Relaxed structures: Fe3Pt4PdNi4

One point defect at a time was put into Fe3Pt4PdNi4: Ni-on-Fe antisite (next to 5 Ni and 7 Pt); Pt-on-Fe antisite (next to 5 Ni and 7 Pt); Ni vacancy (next to 4 Fe, 2 Ni, 2 Pd and 4 Pt). The perfect cell has 24 atoms. Its lattice was held, and the atoms relaxed.

Fe3Pt4PdNi4 (Pm), spin-polarized, relaxed in r2SCAN:
{"group": "Pm", "cell": {"a": 5.254, "b": 3.8, "c": 8.205, "beta": 106.4}, "sites": [["Fe", "1a", 0.009, 0, 0.0072], ["Fe", "1a", 0.3242, 0, 0.6588], ["Fe", "1a", 0.6666, 0, 0.3339], ["Ni", "1a", 0.166, 0, 0.333], ["Ni", "1b", 0.3357, 0.5, 0.1684], ["Ni", "1b", 0.6686, 0.5, 0.8344], ["Ni", "1b", 0.9977, 0.5, 0.4983], ["Pd", "1b", 0.4847, 0.5, 0.4926], ["Pt", "1a", 0.5061, 0, 0.0014], ["Pt", "1a", 0.8252, 0, 0.6646], ["Pt", "1b", 0.1674, 0.5, 0.8315], ["Pt", "1b", 0.8488, 0.5, 0.1758]]}

A neutral Ni-on-Fe antisite (next to 5 Ni and 7 Pt) in Fe3Pt4PdNi4 (Pm), 24-atom cell, spin-polarized, relaxed in r2SCAN:
24
Lattice="-5.2525 3.8002 0.1036 -5.2525 -3.8002 0.1036 2.471 0 7.8237" pbc="T T T"
Pt -2.66 0 0.06
Ni -0.031 0 0.054
Pt -7.9 0 0.172
Fe -5.28 0 0.158
Ni -6.602 -1.892 1.464
Pt -4.033 -1.904 1.466
Ni -6.602 1.892 1.464
Pt -4.033 1.904 1.466
Ni -0.05 0 2.614
Ni -5.299 0 2.736
Fe -2.686 0 2.662
Fe -7.922 0 2.785
Pd -6.579 -1.901 4.009
Ni -4.008 -1.906 4.001
Pd -6.579 1.901 4.009
Ni -4.008 1.906 4.001
Fe -0.077 0 5.192
Fe -5.325 0 5.314
Pt -2.696 0 5.272
Pt -7.94 0 5.404
Pt -4.074 -1.901 6.621
Ni -1.447 -1.893 6.589
Pt -4.074 1.901 6.621
Ni -1.447 1.893 6.589

A neutral Ni-on-Fe antisite (next to 5 Ni and 7 Pt) in Fe3Pt4PdNi4 (Pm), 24-atom cell, spin-polarized, relaxed in PBEsol:
24
Lattice="-5.2195 3.7525 0.0775 -5.2195 -3.7525 0.0775 2.4934 0 7.7803" pbc="T T T"
Pt -7.861 0 0.125
Fe -5.249 0 0.137
Pt -2.64 0 0.05
Ni -0.033 0 0.057
Ni -6.558 -1.867 1.418
Pt -4 -1.881 1.431
Ni -6.558 1.867 1.418
Pt -4 1.881 1.431
Fe -2.667 0 2.633
Ni -0.028 0 2.62
Fe -7.854 0 2.73
Ni -5.254 0 2.688
Pd -6.518 -1.879 3.947
Pd -6.518 1.879 3.947
Ni -3.96 -1.875 3.953
Ni -3.96 1.875 3.953
Fe -0.052 0 5.148
Fe -5.261 0 5.245
Pt -2.653 0 5.23
Pt -7.867 0 5.314
Ni -1.403 -1.87 6.534
Ni -1.403 1.87 6.534
Pt -4.017 -1.879 6.56
Pt -4.017 1.879 6.56

A neutral Pt-on-Fe antisite (next to 5 Ni and 7 Pt) in Fe3Pt4PdNi4 (Pm), 24-atom cell, spin-polarized, relaxed in r2SCAN:
24
Lattice="-5.2525 3.8002 0.1036 -5.2525 -3.8002 0.1036 2.471 0 7.8237" pbc="T T T"
Pt -0.042 0 0.08
Pt -7.857 0 0.191
Fe -5.285 0 0.155
Ni -6.584 -1.884 1.464
Pt -3.983 -1.87 1.505
Ni -6.584 1.884 1.464
Pt -3.983 1.87 1.505
Ni -5.301 0 2.741
Fe -2.658 0 2.666
Ni -0.002 0 2.683
Fe -7.896 0 2.784
Pd -6.577 -1.905 4.008
Ni -4.009 -1.88 4.006
Pd -6.577 1.905 4.008
Ni -4.009 1.88 4.006
Fe -0.092 0 5.181
Pt -7.968 0 5.343
Fe -5.339 0 5.3
Pt -2.694 0 5.276
Pt -4.121 -1.884 6.581
Ni -1.473 -1.913 6.586
Pt -4.121 1.884 6.581
Ni -1.473 1.913 6.586
Pt -0.252 0 7.845

A neutral Pt-on-Fe antisite (next to 5 Ni and 7 Pt) in Fe3Pt4PdNi4 (Pm), 24-atom cell, spin-polarized, relaxed in PBEsol:
24
Lattice="-5.2195 3.7525 0.0775 -5.2195 -3.7525 0.0775 2.4934 0 7.7803" pbc="T T T"
Pt -7.814 0 0.143
Fe -5.253 0 0.136
Pt -0.041 0 0.079
Ni -6.544 -1.853 1.425
Ni -6.544 1.853 1.425
Pt -3.953 -1.844 1.472
Pt -3.953 1.844 1.472
Fe -2.631 0 2.638
Fe -7.834 0 2.725
Ni -5.252 0 2.697
Ni 0.013 0 2.671
Pd -6.517 -1.88 3.948
Pd -6.517 1.88 3.948
Ni -3.963 -1.855 3.957
Ni -3.963 1.855 3.957
Fe -0.066 0 5.142
Fe -5.281 0 5.232
Pt -2.652 0 5.228
Pt -7.894 0 5.266
Pt -4.06 -1.858 6.52
Ni -1.426 -1.883 6.526
Pt -4.06 1.858 6.52
Ni -1.426 1.883 6.526
Pt -0.209 0 7.792

A neutral Ni vacancy (next to 4 Fe, 2 Ni, 2 Pd and 4 Pt) in Fe3Pt4PdNi4 (Pm), 24-atom cell, spin-polarized, relaxed in r2SCAN:
23
Lattice="-5.2525 3.8002 0.1036 -5.2525 -3.8002 0.1036 2.471 0 7.8237" pbc="T T T"
Pt -2.66 -0.001 0.068
Fe -0.033 0.007 0.059
Pt -7.913 0.001 0.172
Fe -5.285 -0.007 0.163
Ni -6.591 -1.9 1.452
Pt -4.026 -1.9 1.533
Ni -6.628 1.9 1.473
Pt -4.03 1.9 1.455
Ni -0.088 -0.028 2.597
Ni -5.341 0.028 2.701
Fe -2.697 -0.008 2.704
Fe -7.95 0.008 2.808
Pd -6.509 -1.9 3.997
Pd -6.593 1.9 4.027
Ni -4.002 1.9 3.999
Fe -0.047 0.008 5.164
Fe -5.299 -0.008 5.268
Pt -2.677 0.005 5.284
Pt -7.929 -0.005 5.388
Pt -4.074 -1.9 6.599
Ni -1.464 -1.9 6.607
Pt -4.08 1.9 6.629
Ni -1.431 1.9 6.573

A neutral Ni vacancy (next to 4 Fe, 2 Ni, 2 Pd and 4 Pt) in Fe3Pt4PdNi4 (Pm), 24-atom cell, spin-polarized, relaxed in PBEsol:
23
Lattice="-5.2195 3.7525 0.0775 -5.2195 -3.7525 0.0775 2.4934 0 7.7803" pbc="T T T"
Pt -7.866 0.003 0.13
Fe -5.252 -0.014 0.139
Pt -2.646 -0.003 0.053
Fe -0.032 0.014 0.062
Ni -6.544 -1.876 1.417
Ni -6.573 1.876 1.422
Pt -3.998 1.876 1.422
Pt -3.991 -1.876 1.525
Ni -0.066 -0.034 2.586
Fe -7.874 -0.008 2.744
Ni -5.285 0.034 2.663
Fe -2.654 0.008 2.667
Pd -6.426 -1.876 3.948
Ni -3.961 1.876 3.95
Pd -6.549 1.876 3.955
Fe -0.033 -0.007 5.132
Fe -5.252 0.007 5.209
Pt -2.646 0.007 5.224
Pt -7.865 -0.007 5.302
Pt -4.022 -1.876 6.524
Ni -1.424 -1.876 6.543
Ni -1.396 1.876 6.526
Pt -4.019 1.876 6.565
